Relaxed structures: Zr5Te4

In Zr5Te4, one Zr atom in 15 (12-fold site) was replaced by Fe, Y or Ru. All runs used one cell of 27 atoms, in which the atoms and the lattice relaxed.

Zr5Te4 (I4/m), relaxed in r2SCAN+rVV10:
{"group": "I4/m", "cell": {"a": 10.808, "c": 3.86}, "sites": [["Te", "8h", 0.052, 0.7189, 0], ["Zr", "2a", 0, 0, 0], ["Zr", "8h", 0.1319, 0.191, 0.5]]}

Fe substituting for Zr (12-fold site) in Zr5Te4 (I4/m), 1 in 15, spin-polarized, relaxed in r2SCAN:
{"group": "I4/m", "cell": {"a": 10.79, "c": 11.625}, "sites": [["Fe", "2a", 0, 0, 0], ["Te", "8h", 0.0548, 0.2872, 0], ["Te", "16i", 0.0565, 0.2788, 0.3316], ["Zr", "4e", 0, 0, 0.3328], ["Zr", "8h", 0.1296, 0.8089, 0.5], ["Zr", "16i", 0.1251, 0.8132, 0.1597]]}

Fe substituting for Zr (12-fold site) in Zr5Te4 (I4/m), 1 in 15, spin-polarized, relaxed in PBEsol:
{"group": "I4/m", "cell": {"a": 10.649, "c": 11.377}, "sites": [["Fe", "2a", 0, 0, 0], ["Te", "8h", 0.053, 0.2915, 0], ["Te", "16i", 0.0544, 0.2819, 0.3314], ["Zr", "4e", 0, 0, 0.332], ["Zr", "8h", 0.1309, 0.8094, 0.5], ["Zr", "16i", 0.1267, 0.8134, 0.1593]]}

Fe substituting for Zr (12-fold site) in Zr5Te4 (I4/m), 1 in 15, spin-polarized, relaxed in r2SCAN+rVV10:
{"group": "I4/m", "cell": {"a": 10.735, "c": 11.562}, "sites": [["Fe", "2a", 0, 0, 0], ["Te", "8h", 0.0535, 0.2891, 0], ["Te", "16i", 0.0552, 0.2803, 0.3315], ["Zr", "4e", 0, 0, 0.3327], ["Zr", "8h", 0.1307, 0.8091, 0.5], ["Zr", "16i", 0.1263, 0.8131, 0.1597]]}

Fe substituting for Zr (12-fold site) in Zr5Te4 (I4/m), 1 in 15, spin-polarized, relaxed in HSE06:
{"group": "I4/m", "cell": {"a": 10.734, "c": 11.513}, "sites": [["Fe", "2a", 0, 0, 0], ["Te", "8h", 0.0535, 0.2872, 0], ["Te", "16i", 0.0546, 0.2794, 0.3318], ["Zr", "4e", 0, 0, 0.3331], ["Zr", "8h", 0.1315, 0.8084, 0.5], ["Zr", "16i", 0.1275, 0.8117, 0.1609]]}

Y substituting for Zr (12-fold site) in Zr5Te4 (I4/m), 1 in 15, relaxed in r2SCAN:
{"group": "I4/m", "cell": {"a": 10.94, "c": 11.618}, "sites": [["Te", "8h", 0.0539, 0.2801, 0], ["Te", "16i", 0.052, 0.2789, 0.3339], ["Y", "2a", 0, 0, 0], ["Zr", "4e", 0, 0, 0.3335], ["Zr", "8h", 0.131, 0.8093, 0.5], ["Zr", "16i", 0.1346, 0.8054, 0.1703]]}

Y substituting for Zr (12-fold site) in Zr5Te4 (I4/m), 1 in 15, relaxed in PBEsol:
{"group": "I4/m", "cell": {"a": 10.816, "c": 11.354}, "sites": [["Te", "8h", 0.0526, 0.2839, 0], ["Te", "16i", 0.0511, 0.2815, 0.3334], ["Y", "2a", 0, 0, 0], ["Zr", "4e", 0, 0, 0.3328], ["Zr", "8h", 0.1316, 0.8094, 0.5], ["Zr", "16i", 0.1346, 0.8056, 0.1689]]}

Y substituting for Zr (12-fold site) in Zr5Te4 (I4/m), 1 in 15, relaxed in r2SCAN+rVV10:
{"group": "I4/m", "cell": {"a": 10.885, "c": 11.558}, "sites": [["Te", "8h", 0.0528, 0.2817, 0], ["Te", "16i", 0.0512, 0.2804, 0.3338], ["Y", "2a", 0, 0, 0], ["Zr", "4e", 0, 0, 0.3335], ["Zr", "8h", 0.1317, 0.8093, 0.5], ["Zr", "16i", 0.135, 0.8056, 0.17]]}

Y substituting for Zr (12-fold site) in Zr5Te4 (I4/m), 1 in 15, relaxed in HSE06:
{"group": "I4/m", "cell": {"a": 10.901, "c": 11.464}, "sites": [["Te", "8h", 0.0531, 0.281, 0], ["Te", "16i", 0.0515, 0.2789, 0.3337], ["Y", "2a", 0, 0, 0], ["Zr", "4e", 0, 0, 0.3332], ["Zr", "8h", 0.1317, 0.8085, 0.5], ["Zr", "16i", 0.1352, 0.8044, 0.1698]]}

Ru substituting for Zr (12-fold site) in Zr5Te4 (I4/m), 1 in 15, relaxed in r2SCAN:
27
Lattice="5.4375 5.33 5.771 -5.53 5.4222 5.771 5.53 -5.4222 5.771" pbc="T T T"
Te 2.969 0.68 3.801
Te -0.663 2.975 3.789
Te 4.806 -2.135 5.772
Zr 2.085 -1.383 5.772
Zr 1.293 2.024 5.772
Te 2.092 4.764 5.772
Ru -5.195 5.209 5.772
Zr 6.743 -3.496 7.453
Zr 4.152 3.45 7.466
Zr 3.343 6.686 7.531
Zr -3.41 4.013 7.565
Te 2.969 0.68 7.743
Te -0.663 2.975 7.755
Zr 5.427 5.324 9.535
Te 6.085 2.343 9.577
Te 2.418 4.691 9.581
Zr 2.12 -1.409 9.75
Zr 8.873 1.264 9.784
Zr -1.378 8.872 9.85
Zr 1.213 1.927 9.862
Te 3.241 0.574 11.543
Zr 4.077 3.33 11.543
Zr 3.314 6.74 11.543
Te 0.548 7.529 11.543
Te 6.085 2.343 13.509
Te 2.418 4.691 13.505
Zr 5.427 5.324 13.551

Ru substituting for Zr (12-fold site) in Zr5Te4 (I4/m), 1 in 15, relaxed in PBEsol:
27
Lattice="5.3299 5.3084 5.6567 -5.3662 5.3448 5.6567 5.3662 -5.3448 5.6567" pbc="T T T"
Te 2.981 0.617 3.736
Te -0.605 2.981 3.724
Te 4.739 -2.104 5.658
Zr 2.023 -1.375 5.658
Zr 1.353 2.018 5.658
Te 2.059 4.747 5.658
Ru -5.146 5.197 5.658
Zr 6.655 -3.384 7.381
Zr 3.989 3.379 7.395
Zr 3.331 6.639 7.395
Zr -3.338 3.965 7.458
Te 2.981 0.617 7.58
Te -0.605 2.981 7.592
Te 5.914 2.303 9.408
Te 2.312 4.728 9.398
Zr 5.322 5.299 9.37
Zr 2.028 -1.379 9.515
Zr 8.697 1.294 9.577
Zr 1.288 1.961 9.591
Zr -1.377 8.724 9.577
Te 3.154 0.549 11.314
Zr 3.927 3.298 11.314
Zr 3.282 6.71 11.314
Te 0.54 7.508 11.314
Te 5.914 2.303 13.221
Te 2.312 4.728 13.231
Zr 5.322 5.299 13.259

Ru substituting for Zr (12-fold site) in Zr5Te4 (I4/m), 1 in 15, relaxed in r2SCAN+rVV10:
27
Lattice="5.3955 5.318 5.7378 -5.4722 5.3945 5.7378 5.4722 -5.3945 5.7378" pbc="T T T"
Te 2.972 0.66 3.777
Te -0.639 2.975 3.765
Te 4.784 -2.101 5.739
Zr 2.059 -1.38 5.739
Zr 1.318 2.02 5.739
Te 2.051 4.764 5.739
Ru -5.162 5.194 5.739
Zr 6.711 -3.455 7.424
Zr 4.09 3.428 7.434
Zr -3.379 3.987 7.536
Zr 3.335 6.667 7.48
Te 2.972 0.66 7.7
Te -0.639 2.975 7.713
Te 6.014 2.323 9.527
Te 2.376 4.702 9.523
Zr 5.386 5.309 9.483
Zr 2.093 -1.408 9.679
Zr 8.807 1.273 9.735
Zr 1.239 1.94 9.791
Zr -1.383 8.823 9.781
Te 3.22 0.555 11.477
Zr 4.011 3.314 11.477
Zr 3.304 6.726 11.477
Te 0.542 7.502 11.477
Te 6.014 2.323 13.426
Te 2.376 4.702 13.43
Zr 5.386 5.309 13.47

Ru substituting for Zr (12-fold site) in Zr5Te4 (I4/m), 1 in 15, relaxed in HSE06:
27
Lattice="5.3832 5.3141 5.7116 -5.471 5.4021 5.7116 5.471 -5.4021 5.7116" pbc="T T T"
Te -0.632 2.964 3.749
Te 2.967 0.653 3.769
Te 4.774 -2.154 5.713
Zr 2.069 -1.393 5.713
Zr 1.319 2.025 5.713
Te 2.052 4.766 5.713
Ru -5.106 5.197 5.713
Zr 6.717 -3.467 7.395
Zr 4.069 3.428 7.409
Zr -3.361 3.982 7.503
Zr 3.297 6.67 7.463
Te 2.967 0.653 7.656
Te -0.632 2.964 7.676
Zr 5.372 5.308 9.445
Te 5.993 2.332 9.486
Te 2.367 4.707 9.488
Zr 2.11 -1.42 9.634
Zr 8.768 1.268 9.674
Zr 1.246 1.935 9.742
Zr -1.402 8.83 9.728
Te 3.21 0.548 11.424
Zr 3.992 3.311 11.424
Zr 3.278 6.74 11.424
Te 0.522 7.545 11.424
Te 5.993 2.332 13.363
Te 2.367 4.707 13.361
Zr 5.372 5.308 13.404
